Relaxed structures: Hf2ZrNbS8

A uniaxial stress strained Hf2ZrNbS8 along [1-100]. Positive strain is tensile. The atoms and the rest of the lattice relaxed, so that the only stress is the imposed one.

Hf2ZrNbS8 (P3m1), relaxed in rev-vdW-DF2 (Quantum ESPRESSO):
{"group": "P3m1", "cell": {"a": 3.563, "c": 23.334}, "sites": [["Hf", "1a", 0, 0, 0.2482], ["Hf", "1a", 0, 0, 0.5], ["Nb", "1a", 0, 0, 0.9999], ["S", "1b", "1/3", "2/3", 0.0624], ["S", "1b", "1/3", "2/3", 0.3114], ["S", "1b", "1/3", "2/3", 0.5632], ["S", "1b", "1/3", "2/3", 0.8163], ["S", "1c", "2/3", "1/3", 0.1849], ["S", "1c", "2/3", "1/3", 0.4367], ["S", "1c", "2/3", "1/3", 0.6875], ["S", "1c", "2/3", "1/3", 0.9375], ["Zr", "1a", 0, 0, 0.7519]]}

Hf2ZrNbS8 (P3m1), -1.6% uniaxial strain along [1-100], relaxed in r2SCAN+D3(BJ) (VASP):
{"group": "Cm", "cell": {"a": 6.09, "b": 3.585, "c": 23.463, "beta": 90.4}, "sites": [["Hf", "2a", 0.0001, 0, 0.5], ["Hf", "2a", 0.0002, 0, 0.7518], ["Nb", "2a", 0.5, 0.5, 0], ["S", "2a", 0.1662, 0.5, 0.3119], ["S", "2a", 0.1665, 0.5, 0.0616], ["S", "2a", 0.1668, 0.5, 0.5624], ["S", "2a", 0.1671, 0.5, 0.8143], ["S", "2a", 0.333, 0, 0.1843], ["S", "2a", 0.3333, 0, 0.4376], ["S", "2a", 0.3335, 0, 0.9384], ["S", "2a", 0.3336, 0, 0.6895], ["Zr", "2a", 0.4997, 0.5, 0.2481]]}

Hf2ZrNbS8 (P3m1), -1.6% uniaxial strain along [1-100], relaxed in rev-vdW-DF2 (Quantum ESPRESSO):
{"group": "Cm", "cell": {"a": 6.072, "b": 3.575, "c": 23.392, "beta": 90.37}, "sites": [["Hf", "2a", 0.0002, 0, 0.5], ["Hf", "2a", 0.5, 0.5, 0.7518], ["Nb", "2a", 0.4999, 0.5, 0.0001], ["S", "2a", 0.1662, 0.5, 0.3128], ["S", "2a", 0.1663, 0.5, 0.0628], ["S", "2a", 0.1667, 0.5, 0.8154], ["S", "2a", 0.1667, 0.5, 0.5635], ["S", "2a", 0.3334, 0, 0.1834], ["S", "2a", 0.3335, 0, 0.9373], ["S", "2a", 0.3336, 0, 0.4365], ["S", "2a", 0.3336, 0, 0.6883], ["Zr", "2a", 0.5, 0.5, 0.2482]]}

Hf2ZrNbS8 (P3m1), -0.8% uniaxial strain along [1-100], relaxed in r2SCAN+D3(BJ) (VASP):
{"group": "Cm", "cell": {"a": 6.14, "b": 3.579, "c": 23.433, "beta": 90.19}, "sites": [["Hf", "2a", 0.0001, 0, 0.5], ["Hf", "2a", 0.0001, 0, 0.7519], ["Nb", "2a", 0.5, 0.5, 0], ["S", "2a", 0.1664, 0.5, 0.3117], ["S", "2a", 0.1666, 0.5, 0.0615], ["S", "2a", 0.1667, 0.5, 0.5623], ["S", "2a", 0.1668, 0.5, 0.8141], ["S", "2a", 0.3332, 0, 0.1845], ["S", "2a", 0.3334, 0, 0.4378], ["S", "2a", 0.3334, 0, 0.9385], ["S", "2a", 0.3335, 0, 0.6896], ["Zr", "2a", 0.4999, 0.5, 0.2481]]}

Hf2ZrNbS8 (P3m1), -0.8% uniaxial strain along [1-100], relaxed in rev-vdW-DF2 (Quantum ESPRESSO):
{"group": "Cm", "cell": {"a": 6.122, "b": 3.568, "c": 23.363, "beta": 90.18}, "sites": [["Hf", "2a", 0.0003, 0, 0.5], ["Hf", "2a", 0.4998, 0.5, 0.7518], ["Nb", "2a", 0.4999, 0.5, 0.0001], ["S", "2a", 0.1664, 0.5, 0.3127], ["S", "2a", 0.1665, 0.5, 0.0626], ["S", "2a", 0.1665, 0.5, 0.8152], ["S", "2a", 0.1668, 0.5, 0.5634], ["S", "2a", 0.3333, 0, 0.6884], ["S", "2a", 0.3334, 0, 0.1835], ["S", "2a", 0.3334, 0, 0.9374], ["S", "2a", 0.3336, 0, 0.4367], ["Zr", "2a", 0.5, 0.5, 0.2482]]}

Hf2ZrNbS8 (P3m1), +0.8% uniaxial strain along [1-100], relaxed in r2SCAN+D3(BJ) (VASP):
{"group": "Cm", "cell": {"a": 6.239, "b": 3.568, "c": 23.37, "beta": 90.16}, "sites": [["Hf", "2a", 0.0003, 0, 0.7517], ["Hf", "2a", 0.4999, 0.5, 0.5001], ["Nb", "2a", 0, 0, 0], ["S", "2a", 0.1665, 0.5, 0.1849], ["S", "2a", 0.1666, 0.5, 0.4381], ["S", "2a", 0.1669, 0.5, 0.9387], ["S", "2a", 0.1671, 0.5, 0.6897], ["S", "2a", 0.3329, 0, 0.3116], ["S", "2a", 0.3332, 0, 0.562], ["S", "2a", 0.3333, 0, 0.0612], ["S", "2a", 0.3336, 0, 0.8137], ["Zr", "2a", 0.4998, 0.5, 0.2482]]}

Hf2ZrNbS8 (P3m1), +0.8% uniaxial strain along [1-100], relaxed in rev-vdW-DF2 (Quantum ESPRESSO):
{"group": "Cm", "cell": {"a": 6.22, "b": 3.557, "c": 23.306, "beta": 90.16}, "sites": [["Hf", "2a", 0.0001, 0, 0.7518], ["Hf", "2a", 0.4999, 0.5, 0.5], ["Nb", "2a", 0.0001, 0, 0], ["S", "2a", 0.1667, 0.5, 0.437], ["S", "2a", 0.1667, 0.5, 0.1838], ["S", "2a", 0.1669, 0.5, 0.9377], ["S", "2a", 0.167, 0.5, 0.6887], ["S", "2a", 0.333, 0, 0.3123], ["S", "2a", 0.3331, 0, 0.5632], ["S", "2a", 0.3332, 0, 0.0623], ["S", "2a", 0.3334, 0, 0.815], ["Zr", "2a", 0.4999, 0.5, 0.2481]]}

Hf2ZrNbS8 (P3m1), +1.6% uniaxial strain along [1-100], relaxed in r2SCAN+D3(BJ) (VASP):
{"group": "Cm", "cell": {"a": 6.288, "b": 3.563, "c": 23.336, "beta": 90.3}, "sites": [["Hf", "2a", 0.0006, 0, 0.7519], ["Hf", "2a", 0.4997, 0.5, 0.5001], ["Nb", "2a", 0.4999, 0.5, 0], ["S", "2a", 0.1664, 0.5, 0.1848], ["S", "2a", 0.1665, 0.5, 0.4382], ["S", "2a", 0.1672, 0.5, 0.9389], ["S", "2a", 0.1675, 0.5, 0.6901], ["S", "2a", 0.3325, 0, 0.3113], ["S", "2a", 0.3329, 0, 0.5619], ["S", "2a", 0.3332, 0, 0.0611], ["S", "2a", 0.3339, 0, 0.8138], ["Zr", "2a", 0.4996, 0.5, 0.2481]]}

Hf2ZrNbS8 (P3m1), +1.6% uniaxial strain along [1-100], relaxed in rev-vdW-DF2 (Quantum ESPRESSO):
{"group": "Cm", "cell": {"a": 6.27, "b": 3.553, "c": 23.276, "beta": 90.3}, "sites": [["Hf", "2a", 0.0005, 0, 0.7518], ["Hf", "2a", 0.4996, 0.5, 0.5], ["Nb", "2a", 0.5, 0.5, 0], ["S", "2a", 0.1666, 0.5, 0.4371], ["S", "2a", 0.1668, 0.5, 0.1839], ["S", "2a", 0.167, 0.5, 0.9378], ["S", "2a", 0.1674, 0.5, 0.6889], ["S", "2a", 0.3328, 0, 0.3122], ["S", "2a", 0.3328, 0, 0.563], ["S", "2a", 0.333, 0, 0.0622], ["S", "2a", 0.3336, 0, 0.8148], ["Zr", "2a", 0.4999, 0.5, 0.2481]]}

Hf2ZrNbS8 (P3m1), +1.6% uniaxial strain along [1-100], other dimensions held, relaxed in r2SCAN+D3(BJ) (VASP):
{"group": "Cm", "cell": {"a": 6.288, "b": 3.573, "c": 23.4, "beta": 90.0}, "sites": [["Hf", "2a", 0.0006, 0, 0.7519], ["Hf", "2a", 0.4999, 0.5, 0.5], ["Nb", "2a", 0.4999, 0.5, 0], ["S", "2a", 0.1674, 0.5, 0.1851], ["S", "2a", 0.1676, 0.5, 0.4384], ["S", "2a", 0.1679, 0.5, 0.9391], ["S", "2a", 0.1684, 0.5, 0.6903], ["S", "2a", 0.3316, 0, 0.311], ["S", "2a", 0.3321, 0, 0.5616], ["S", "2a", 0.3322, 0, 0.0609], ["S", "2a", 0.3329, 0, 0.8135], ["Zr", "2a", 0.4994, 0.5, 0.2481]]}

Hf2ZrNbS8 (P3m1), +1.6% uniaxial strain along [1-100], other dimensions held, relaxed in rev-vdW-DF2 (Quantum ESPRESSO):
{"group": "Cm", "cell": {"a": 6.27, "b": 3.563, "c": 23.336, "beta": 90.0}, "sites": [["Hf", "2a", 0.0004, 0, 0.7519], ["Hf", "2a", 0.4998, 0.5, 0.5001], ["Nb", "2a", 0.5, 0.5, 0], ["S", "2a", 0.1677, 0.5, 0.1841], ["S", "2a", 0.1677, 0.5, 0.4374], ["S", "2a", 0.1679, 0.5, 0.9381], ["S", "2a", 0.1683, 0.5, 0.6892], ["S", "2a", 0.3317, 0, 0.3119], ["S", "2a", 0.332, 0, 0.5628], ["S", "2a", 0.3321, 0, 0.0619], ["S", "2a", 0.3326, 0, 0.8146], ["Zr", "2a", 0.4997, 0.5, 0.2481]]}
